Relaxed structures: Cd2Sb2Te5

In Cd2Sb2Te5, every Cd atom was replaced by Mg, Ca, Zn or Hg. Each began in the structure of Cd2Sb2Te5, and the atoms and the lattice relaxed within its symmetry.

Mg2Sb2Te5 (P-3m1), held on the lattice of Cd2Sb2Te5, relaxed in PBE+D3(BJ) (GPAW):
{"group": "P-3m1", "cell": {"a": 4.278, "c": 16.648}, "sites": [["Mg", "2d", "1/3", "2/3", 0.8995], ["Sb", "2c", 0, 0, 0.3176], ["Te", "1a", 0, 0, 0], ["Te", "2d", "1/3", "2/3", 0.1973], ["Te", "2d", "1/3", "2/3", 0.5815]]}
